Relaxed structures from a DFT study of Be on Al's site in AlAs (F-43m)

They can include metastable forms, forms that only their symmetry keeps from distorting, and reference structures, such as a clean host or a free molecule. Many lattices were held, and may come from another functional.

A supercell with the defect (31 Al, 32 As and 1 Be atoms, charge -1), relaxed in r2SCAN:
64
Lattice="0 11.3537 0 -11.3537 0 0 0 0 11.3537" pbc="T T T"
Al -5.676 0 0
Be 0.001 0 0
Al -8.554 2.8 0.023
Al -5.676 5.677 0
Al 0 5.677 0
Al -2.799 8.555 0.024
As -10.018 1.336 1.337
As -1.337 10.017 1.336
As -4.25 1.417 1.418
As -7.106 4.248 1.413
As -1.418 4.25 1.418
As -9.936 7.104 1.418
As -4.249 7.105 1.414
As -7.104 9.936 1.418
Al -8.554 0.024 2.799
Al -11.329 2.8 2.799
Al -5.677 2.834 2.833
Al -8.52 5.677 2.833
Al -2.833 5.678 2.833
Al -5.676 8.521 2.833
Al -0.024 8.555 2.799
Al -2.799 11.33 2.799
As -7.106 1.413 4.248
As -9.941 4.248 4.248
As -1.414 7.105 4.249
As -4.248 9.94 4.248
As -1.418 1.417 4.25
As -4.257 4.256 4.257
As -7.098 7.097 4.257
As -9.936 9.936 4.25
Al -5.676 0.001 5.676
Al 0 0 5.676
Al -8.52 2.834 5.676
Al -2.833 2.834 5.677
Al -5.676 5.677 5.676
Al 0 5.677 5.676
Al -8.52 8.521 5.677
Al -2.833 8.521 5.676
As -9.936 1.417 7.104
As -4.248 1.413 7.106
As -1.413 4.248 7.106
As -7.098 4.256 7.098
As -9.941 7.105 7.106
As -4.257 7.097 7.098
As -7.106 9.94 7.106
As -1.418 9.936 7.104
Al -5.676 2.834 8.52
Al -8.52 5.678 8.52
Al -2.833 5.677 8.52
Al -5.677 8.521 8.52
Al -2.799 0.024 8.554
Al -0.024 2.8 8.554
Al -11.329 8.555 8.554
Al -8.554 11.33 8.554
As -7.104 1.417 9.936
As -9.936 4.25 9.936
As -4.248 4.248 9.941
As -7.106 7.105 9.941
As -1.418 7.104 9.936
As -4.25 9.936 9.936
As -1.336 1.336 10.018
As -10.018 10.017 10.018
Al -2.799 2.8 11.329
Al -8.554 8.555 11.329

A supercell with the defect (107 Al, 108 As and 1 Be atoms, charge -1), relaxed in r2SCAN:
216
Lattice="0 17.0306 0 -17.0306 0 0 0 0 17.0306" pbc="T T T"
Al -11.367 0 0
Al -5.663 0 0
Al -14.237 2.794 0.026
Al -8.515 2.835 0
Al -11.364 5.666 0.003
Al 0 5.664 0
Al -14.196 8.515 0
Al -8.515 8.515 0
Al -2.835 8.516 0
Al -5.666 11.365 0.002
Al 0 11.367 0
Al -8.515 14.196 0
Al -2.793 14.237 0.025
As -15.698 1.333 1.334
As -1.332 15.699 1.332
As -9.938 1.418 1.418
As -4.246 1.417 1.417
As -12.789 4.242 1.413
As -1.418 4.246 1.418
As -7.094 4.255 1.419
As -15.613 7.093 1.418
As -9.938 7.092 1.417
As -4.255 7.094 1.419
As -12.776 9.937 1.419
As -7.092 9.938 1.417
As -1.418 9.938 1.418
As -15.613 12.785 1.417
As -9.937 12.776 1.419
As -4.242 12.789 1.412
As -12.785 15.613 1.418
As -7.093 15.612 1.418
Al -14.236 0.025 2.794
Al -8.515 0 2.835
Al -17.005 2.795 2.794
Al -11.363 2.836 2.836
Al -5.667 2.831 2.83
Al -14.194 5.668 2.836
Al -8.515 5.674 2.836
Al -2.83 5.667 2.83
Al -11.356 8.516 2.836
Al -5.674 8.516 2.836
Al 0 8.516 2.835
Al -14.2 11.364 2.83
Al -8.515 11.357 2.836
Al -2.836 11.364 2.836
Al -11.364 14.2 2.83
Al -5.667 14.195 2.836
Al -0.025 14.237 2.793
Al -2.793 17.006 2.793
As -12.788 1.412 4.243
As -1.417 1.417 4.246
As -15.618 4.242 4.243
As -1.412 12.789 4.242
As -15.613 15.613 4.246
As -4.242 15.619 4.242
As -7.094 1.419 4.255
As -9.936 4.255 4.256
As -4.256 4.256 4.256
As -12.775 7.094 4.256
As -7.095 7.096 4.256
As -1.419 7.094 4.255
As -15.612 9.937 4.255
As -9.935 9.935 4.256
As -4.255 9.937 4.255
As -12.775 12.775 4.256
As -7.094 12.775 4.255
As -9.937 15.612 4.255
Al -11.364 0.003 5.666
Al 0 0 5.663
Al -14.194 2.836 5.668
Al -8.515 2.836 5.674
Al -2.83 2.831 5.667
Al -17.028 5.666 5.666
Al -11.355 5.675 5.675
Al -5.674 5.674 5.674
Al -14.195 8.516 5.674
Al -8.515 8.515 5.675
Al -2.836 8.516 5.674
Al -11.357 11.357 5.674
Al -5.675 11.356 5.675
Al -0.002 11.365 5.666
Al -14.2 14.2 5.666
Al -8.515 14.195 5.674
Al -2.836 14.195 5.667
Al -5.666 17.028 5.666
As -15.613 1.418 7.093
As -9.938 1.417 7.093
As -4.255 1.419 7.094
As -12.775 4.255 7.095
As -7.096 4.256 7.096
As -1.419 4.255 7.094
As -15.614 7.092 7.093
As -9.935 7.096 7.096
As -4.256 7.096 7.096
As -12.774 9.935 7.096
As -7.096 9.935 7.096
As -1.417 9.938 7.092
As -15.612 12.776 7.094
As -9.935 12.774 7.096
As -4.255 12.775 7.094
As -12.776 15.612 7.094
As -7.092 15.614 7.092
As -1.418 15.613 7.093
Al -14.196 0 8.515
Al -8.515 0 8.515
Al -2.835 0 8.515
Al -11.357 2.836 8.516
Al -5.674 2.836 8.515
Al 0 2.835 8.515
Al -14.195 5.674 8.516
Al -8.515 5.675 8.515
Al -2.836 5.674 8.515
Al -11.355 8.515 8.515
Al -5.675 8.515 8.515
Al 0 8.515 8.515
Al -14.195 11.357 8.515
Al -8.515 11.355 8.515
Al -2.836 11.357 8.515
Al -11.356 14.195 8.515
Al -5.674 14.195 8.515
Al 0 14.196 8.515
As -12.776 1.418 9.938
As -7.093 1.417 9.938
As -1.418 1.418 9.938
As -15.612 4.255 9.938
As -9.935 4.256 9.935
As -4.256 4.255 9.936
As -12.775 7.095 9.935
As -7.096 7.096 9.935
As -1.417 7.092 9.938
As -15.614 9.938 9.938
As -9.935 9.935 9.935
As -4.256 9.935 9.935
As -12.775 12.775 9.936
As -7.095 12.774 9.935
As -1.419 12.776 9.937
As -15.613 15.612 9.938
As -9.938 15.613 9.938
As -4.255 15.612 9.937
Al -5.666 0.003 11.364
Al 0 0 11.367
Al -14.201 2.83 11.364
Al -8.516 2.836 11.357
Al -2.836 2.836 11.363
Al -11.357 5.674 11.357
Al -5.675 5.675 11.355
Al -0.003 5.666 11.364
Al -14.195 8.515 11.357
Al -8.515 8.515 11.355
Al -2.836 8.516 11.356
Al -17.028 11.364 11.364
Al -11.355 11.355 11.355
Al -5.674 11.357 11.357
Al -14.194 14.194 11.363
Al -8.515 14.195 11.356
Al -2.83 14.2 11.364
Al -11.364 17.028 11.364
As -15.614 1.417 12.786
As -9.938 1.418 12.776
As -4.243 1.412 12.788
As -1.413 4.242 12.789
As -12.776 4.255 12.776
As -7.095 4.255 12.775
As -15.612 7.093 12.776
As -9.935 7.095 12.775
As -4.256 7.094 12.775
As -12.775 9.936 12.775
As -7.096 9.935 12.774
As -1.419 9.937 12.776
As -15.618 12.788 12.788
As -9.936 12.775 12.775
As -4.256 12.775 12.775
As -12.789 15.618 12.789
As -7.094 15.612 12.776
As -1.418 15.613 12.785
Al -8.515 0 14.195
Al -2.794 0.025 14.236
Al -11.364 2.83 14.201
Al -5.668 2.836 14.194
Al -0.026 2.794 14.236
Al -14.201 5.666 14.201
Al -8.516 5.674 14.195
Al -2.836 5.668 14.194
Al -11.357 8.515 14.195
Al -5.674 8.516 14.195
Al 0 8.515 14.195
Al -14.194 11.363 14.194
Al -8.515 11.357 14.195
Al -2.83 11.364 14.2
Al -17.005 14.236 14.236
Al -11.363 14.194 14.194
Al -5.666 14.2 14.2
Al -14.237 17.005 14.236
As -12.786 1.417 15.614
As -7.093 1.418 15.613
As -15.614 4.245 15.614
As -4.243 4.242 15.618
As -9.938 4.255 15.612
As -12.776 7.093 15.612
As -7.093 7.092 15.614
As -1.418 7.093 15.613
As -15.613 9.937 15.613
As -9.938 9.938 15.614
As -4.255 9.937 15.612
As -12.788 12.788 15.618
As -7.094 12.776 15.612
As -1.417 12.785 15.613
As -9.938 15.612 15.613
As -4.246 15.613 15.613
As -1.334 1.333 15.698
As -15.698 15.696 15.698
Be -17.029 0.002 17.029
Al -2.794 2.795 17.005
Al -5.666 5.666 17.028
Al -11.364 11.364 17.028
Al -14.236 14.236 17.005

A supercell with the defect (31 Al, 32 As and 1 Be atoms, charge -1), relaxed in HSE06 with r2SCAN's correction to the forces for the k-mesh:
64
Lattice="0 11.3524 0 -11.3524 0 0 0 0 11.3524" pbc="T T T"
Al -5.676 0 0
Be 0.001 0.001 -0.001
Al -8.554 2.798 0.024
Al -5.676 5.677 -0.001
Al 0 5.677 0
Al -2.798 8.555 0.024
As -10.022 1.331 1.332
As -1.332 10.021 1.332
As -4.25 1.417 1.418
As -7.106 4.246 1.413
As -1.418 4.249 1.418
As -9.935 7.103 1.418
As -4.248 7.105 1.413
As -7.104 9.934 1.418
Al -8.554 0.025 2.797
Al -11.328 2.798 2.797
Al -5.676 2.833 2.832
Al -8.519 5.676 2.832
Al -2.833 5.677 2.833
Al -5.675 8.52 2.833
Al -0.024 8.555 2.797
Al -2.797 11.328 2.797
As -7.106 1.412 4.247
As -1.418 1.417 4.25
As -9.94 4.246 4.247
As -1.413 7.105 4.248
As -9.935 9.934 4.25
As -4.247 9.939 4.247
As -4.256 4.255 4.256
As -7.097 7.096 4.256
Al -5.676 0.001 5.676
Al 0 0 5.676
Al -8.519 2.833 5.675
Al -2.832 2.833 5.676
Al -5.676 5.676 5.676
Al 0.001 5.677 5.676
Al -8.519 8.52 5.676
Al -2.833 8.52 5.675
As -9.935 1.417 7.104
As -4.247 1.412 7.106
As -1.413 4.246 7.106
As -7.097 4.255 7.097
As -9.94 7.105 7.106
As -4.256 7.096 7.097
As -7.106 9.94 7.106
As -1.418 9.934 7.104
Al -5.675 2.833 8.519
Al -8.519 5.677 8.519
Al -2.832 5.676 8.519
Al -5.676 8.52 8.519
Al -2.797 0.025 8.554
Al -0.024 2.798 8.554
Al -11.328 8.555 8.554
Al -8.554 11.329 8.554
As -7.104 1.417 9.935
As -9.935 4.249 9.935
As -4.247 4.246 9.94
As -7.106 7.105 9.94
As -1.418 7.103 9.935
As -4.25 9.934 9.935
As -1.332 1.331 10.022
As -10.021 10.021 10.021
Al -2.797 2.798 11.328
Al -8.554 8.555 11.328

A supercell with the defect (31 Al, 32 As and 1 Be atoms, charge -1), relaxed in PBEsol with r2SCAN's correction to the forces for the k-mesh:
64
Lattice="0 11.3638 0 -11.3638 0 0 0 0 11.3638" pbc="T T T"
Al -5.681 0 0
Al -8.565 2.799 0.027
Al -5.681 5.683 0
Al 0 5.683 0
Al -2.797 8.567 0.025
As -10.04 1.324 1.327
As -1.322 10.042 1.322
As -4.253 1.419 1.42
As -7.114 4.25 1.414
As -1.42 4.252 1.42
As -9.945 7.111 1.42
As -4.25 7.114 1.413
As -7.112 9.944 1.42
Al -8.564 0.026 2.799
Al -11.338 2.8 2.799
Al -5.682 2.836 2.835
Al -8.528 5.682 2.835
Al -2.835 5.684 2.835
Al -5.68 8.529 2.835
Al -0.025 8.567 2.797
Al -2.797 11.339 2.797
As -1.413 7.114 4.25
As -4.25 9.951 4.25
As -7.114 1.413 4.251
As -1.42 1.418 4.253
As -9.951 4.249 4.251
As -4.26 4.26 4.26
As -7.104 7.103 4.26
As -9.945 9.944 4.253
Al -5.681 0 5.681
Al 0 0 5.681
Al -8.528 2.835 5.681
Al -2.835 2.836 5.682
Al -5.682 5.682 5.682
Al 0 5.683 5.681
Al -8.527 8.528 5.682
Al -2.835 8.529 5.68
As -9.946 1.418 7.113
As -4.251 1.413 7.115
As -1.414 4.25 7.114
As -7.105 4.259 7.105
As -9.951 7.113 7.114
As -4.26 7.103 7.104
As -1.42 9.944 7.112
As -7.114 9.95 7.114
Al -5.682 2.835 8.528
Al -8.528 5.682 8.528
Al -2.835 5.682 8.528
Al -5.682 8.528 8.527
Al -2.798 0.026 8.564
Al -0.027 2.799 8.565
Al -11.338 8.565 8.564
Al -8.565 11.337 8.565
As -7.113 1.418 9.946
As -9.946 4.251 9.946
As -1.42 7.111 9.945
As -4.253 9.944 9.945
As -1.327 1.324 10.04
As -4.251 4.249 9.951
As -7.114 7.113 9.951
As -10.04 10.037 10.04
Al -2.799 2.799 11.338
Al -8.564 8.565 11.338
Be -11.36 0.004 11.36
